Relaxed structures: RuSi

Superlattices of RuSi and RuGe were built with (111) interfaces. Each has n planes of Si and then n of Ge, and n was varied. Each stands free: its atoms and lattice relaxed, so the two kinds of layer share one in-plane lattice. The two pure crystals are given unstrained, in the same structure.

RuSi (Pm-3m), relaxed in HSE06 (VASP):
{"group": "Pm-3m", "cell": {"a": 2.9}, "sites": [["Ru", "1a", 0, 0, 0], ["Si", "1b", 0.5, 0.5, 0.5]]}

Ru2SiGe (Fm-3m), 1 + 1 superlattice, relaxed in r2SCAN (VASP):
{"group": "Fm-3m", "cell": {"a": 5.927}, "sites": [["Ge", "4b", 0, 0, 0.5], ["Ru", "8c", 0.25, 0.25, 0.25], ["Si", "4a", 0, 0, 0]]}

Ru2SiGe (Fm-3m), 1 + 1 superlattice, relaxed in PBEsol (VASP):
{"group": "Fm-3m", "cell": {"a": 5.912}, "sites": [["Ge", "4a", 0, 0, 0], ["Ru", "8c", 0.25, 0.25, 0.25], ["Si", "4b", 0, 0, 0.5]]}

Ru2SiGe (Fm-3m), 1 + 1 superlattice, relaxed in LDA (GPAW):
{"group": "Fm-3m", "cell": {"a": 5.875}, "sites": [["Ge", "4b", 0, 0, 0.5], ["Ru", "8c", 0.25, 0.25, 0.25], ["Si", "4a", 0, 0, 0]]}

Ru2SiGe (Fm-3m), 1 + 1 superlattice, relaxed in HSE06 (VASP):
{"group": "Fm-3m", "cell": {"a": 5.9}, "sites": [["Ge", "4a", 0, 0, 0], ["Ru", "8c", 0.25, 0.25, 0.25], ["Si", "4b", 0, 0, 0.5]]}

Ru2SiGe (R-3m), 2 + 2 superlattice, relaxed in PBEsol (VASP):
{"group": "R-3m", "cell": {"a": 4.174, "c": 20.556}, "sites": [["Ge", "6c", 0, 0, 0.124], ["Ru", "3a", 0, 0, 0], ["Ru", "3b", 0, 0, 0.5], ["Ru", "6c", 0, 0, 0.2531], ["Si", "6c", 0, 0, 0.3737]]}

Ru2SiGe (P-3m1), 3 + 3 superlattice, relaxed in PBEsol (VASP):
{"group": "P-3m1", "cell": {"a": 4.183, "c": 10.24}, "sites": [["Ge", "1b", 0, 0, 0.5], ["Ge", "2d", "1/3", "2/3", 0.6707], ["Ru", "2c", 0, 0, 0.241], ["Ru", "2d", "1/3", "2/3", 0.4119], ["Ru", "2d", "1/3", "2/3", 0.921], ["Si", "1a", 0, 0, 0], ["Si", "2d", "1/3", "2/3", 0.1622]]}

Ru2SiGe (R-3m), 4 + 4 superlattice, relaxed in r2SCAN (VASP):
{"group": "R-3m", "cell": {"a": 4.193, "c": 41.128}, "sites": [["Ge", "6c", 0, 0, 0.0643], ["Ge", "6c", 0, 0, 0.3119], ["Ru", "3a", 0, 0, 0], ["Ru", "3b", 0, 0, 0.5], ["Ru", "6c", 0, 0, 0.127], ["Ru", "6c", 0, 0, 0.2467], ["Ru", "6c", 0, 0, 0.3771], ["Si", "6c", 0, 0, 0.1869], ["Si", "6c", 0, 0, 0.4394]]}

Ru2SiGe (R-3m), 4 + 4 superlattice, relaxed in PBEsol (VASP):
{"group": "R-3m", "cell": {"a": 4.183, "c": 40.991}, "sites": [["Ge", "6c", 0, 0, 0.188], ["Ge", "6c", 0, 0, 0.4359], ["Ru", "3a", 0, 0, 0], ["Ru", "3b", 0, 0, 0.5], ["Ru", "6c", 0, 0, 0.123], ["Ru", "6c", 0, 0, 0.2531], ["Ru", "6c", 0, 0, 0.3731], ["Si", "6c", 0, 0, 0.0608], ["Si", "6c", 0, 0, 0.3131]]}

RuGe (Pm-3m), relaxed in r2SCAN (VASP):
{"group": "Pm-3m", "cell": {"a": 3.01}, "sites": [["Ge", "1b", 0.5, 0.5, 0.5], ["Ru", "1a", 0, 0, 0]]}

RuGe (Pm-3m), relaxed in HSE06 (VASP):
{"group": "Pm-3m", "cell": {"a": 2.997}, "sites": [["Ge", "1b", 0.5, 0.5, 0.5], ["Ru", "1a", 0, 0, 0]]}
